Relaxed structures: MnPd

In MnPd, every Mn atom was replaced by Be or Cu. Each began in the structure of MnPd, and the atoms and the lattice relaxed within its symmetry.

MnPd (Pm-3m), spin-polarized, relaxed in PBE (VASP):
{"group": "Pm-3m", "cell": {"a": 3.107}, "sites": [["Mn", "1a", 0, 0, 0], ["Pd", "1b", 0.5, 0.5, 0.5]]}

MnPd (Pm-3m), spin-polarized, relaxed in PW91 (GPAW):
{"group": "Pm-3m", "cell": {"a": 3.107}, "sites": [["Mn", "1a", 0, 0, 0], ["Pd", "1b", 0.5, 0.5, 0.5]]}

MnPd (Pm-3m), spin-polarized, relaxed in WC (SIESTA):
{"group": "Pm-3m", "cell": {"a": 3.065}, "sites": [["Mn", "1a", 0, 0, 0], ["Pd", "1b", 0.5, 0.5, 0.5]]}

BePd (Pm-3m), relaxed in PW91 (GPAW):
{"group": "Pm-3m", "cell": {"a": 2.834}, "sites": [["Be", "1a", 0, 0, 0], ["Pd", "1b", 0.5, 0.5, 0.5]]}

CuPd (Pm-3m), relaxed in PW91 (GPAW):
{"group": "Pm-3m", "cell": {"a": 3.019}, "sites": [["Cu", "1a", 0, 0, 0], ["Pd", "1b", 0.5, 0.5, 0.5]]}

CuPd (Pm-3m), relaxed in WC (SIESTA):
{"group": "Pm-3m", "cell": {"a": 2.96}, "sites": [["Cu", "1a", 0, 0, 0], ["Pd", "1b", 0.5, 0.5, 0.5]]}

BePd (Pm-3m), held on the lattice of MnPd, relaxed in PBE (VASP):
{"group": "Pm-3m", "cell": {"a": 3.107}, "sites": [["Be", "1a", 0, 0, 0], ["Pd", "1b", 0.5, 0.5, 0.5]]}

BePd (Pm-3m), held on the lattice of MnPd, relaxed in PW91 (GPAW):
{"group": "Pm-3m", "cell": {"a": 3.107}, "sites": [["Be", "1a", 0, 0, 0], ["Pd", "1b", 0.5, 0.5, 0.5]]}

BePd (Pm-3m), held on the lattice of MnPd, relaxed in r2SCAN (VASP):
{"group": "Pm-3m", "cell": {"a": 3.109}, "sites": [["Be", "1a", 0, 0, 0], ["Pd", "1b", 0.5, 0.5, 0.5]]}
